Crystal record: TaW5C6 (P3m1)

This crystal was built from TaNb5N6 (P3m1; itself made from NbN by substitution) by replacing Nb by W, then replacing N by C.

VASP relaxed the cell in r2SCAN, with PBE PAW potentials (C, Ta_pv, W_sv), a 520 eV cutoff, Gaussian smearing of 0.1 eV. A copy was also relaxed with the machine-learned potential SevenNet-0.

Computing times, on virtual CPUs of a shared server
Method | k-points | One run
r2SCAN (VASP) | 13×13×2 | not given
r2SCAN (GPAW) | 13×13×2 | 9.7 min on 8 CPUs
MS2 (VASP) | 13×13×2 | not given
SevenNet-0 | n/a | under 1 s on 1 CPU
One run is the wall time to compute the 12-atom cell from scratch, at fixed geometry with those k-points, plus any analysis of its bands, orbitals and charges, which differs between methods.

A machine-learned potential finds that this structure, once disturbed, distorts and gains at least 7 meV per atom. The density of states is a broadened average over interpolated bands, and can be 20% or more from the value at the Fermi level itself. The formation energy's elemental references include diamond-cubic C.

The crystal is trigonal (P3m1). Its primitive cell in POSCAR format:
TaW5C6
1.0
3.1526 0 0
-1.5763 2.7302 0
0 0 17.8719
C W Ta
6 5 1
Direct
0.3333 0.6667 0.1225
0.6667 0.3333 0.2881
0.3333 0.6667 0.4541
0.6667 0.3333 0.6196
0.3333 0.6667 0.7855
0.6667 0.3333 0.9512
0.6667 0.3333 0.1763
0.3333 0.6667 0.3429
0.6667 0.3333 0.5087
0.3333 0.6667 0.6747
0.6667 0.3333 0.8403
0.3333 0.6667 0.0061

At 0 K, SevenNet-0 finds it unstable, with imaginary vibration at the zone centre (down to 36i cm⁻¹). In r2SCAN it is unstable against its elements.

Property | r2SCAN | SevenNet-0
Formation energy (eV/atom) | 0.352 | 0.303
Volume per atom (Å³) | 12.82 | 12.88
Density of states within 0.4 eV of E_F (states/eV per atom) | 0.36 | n/a

It has no band gap in r2SCAN, and the states at the Fermi level are mainly W d.